NiMo (Pm-3m)

NiMo was modelled from NiAl (P4/mmm; itself made from Al by substitution) by replacing Al by Mo.

How was it computed?
We optimised the atoms and lattice with plane-wave PBEsol in our DFT code, keeping the symmetry. For comparison we relaxed it with the machine-learned potential SevenNet-0, r2SCAN (VASP) and PBE (Quantum ESPRESSO).

Computing times, on virtual CPUs of a shared Intel Xeon (Granite Rapids) server
Method | k-points | One run
PBEsol (our DFT code) | 13×13×13 | 5.8 s on 1 CPU
PBE (Quantum ESPRESSO) | 13×13×13 | not given
r2SCAN (VASP) | 13×13×13 | not given
SevenNet-0 | n/a | under 1 s on 1 CPU
One run is the wall time to compute the 2-atom cell from scratch, at fixed geometry with those k-points, plus any analysis of its bands, orbitals and charges, which differs between methods.

A machine-learned potential finds that this structure, once disturbed, distorts and gains at least 315 meV per atom. The density of states is a broadened average over interpolated bands, and can be 20% or more from the value at the Fermi level itself. The properties listed below are for a state with no moment on Ni. The Fermi velocity is from interpolated bands, which at times puts it 10 to 20% too low.

Where are the atoms?
{"space_group": "Pm-3m (No. 221)", "abc_angstrom": [2.958, 2.958, 2.958], "angles": [90, 90, 90], "sites": [["Mo", "1a", 0, 0, 0], ["Ni", "1b", 0.5, 0.5, 0.5]]}

What is known of its stability?
At 0 K, PBEsol finds it unstable against strain. In PBEsol it is unstable against its elements.

What does the calculation predict?
Property | PBEsol | SevenNet-0 | r2SCAN | PBE
Formation energy (eV/atom) | 0.277 | 0.050 | 0.340 | 0.279
Volume per atom (Å³) | 12.94 | 13.43 | 13.15 | 13.41
Density of states at E_F (states/eV per atom) | 1.55 | n/a | 1.43 | 1.64
Highest phonon at Γ (cm⁻¹) | 58 | 159 | n/a | n/a
Mean Fermi velocity (10⁵ m/s) | 3.3 | n/a | 3.5 | 3.2

It has no band gap in PBEsol, and the states at the Fermi level are mainly Mo d and Ni d. The force field EAM disagrees on the highest TO phonon at Γ, giving 232 cm⁻¹.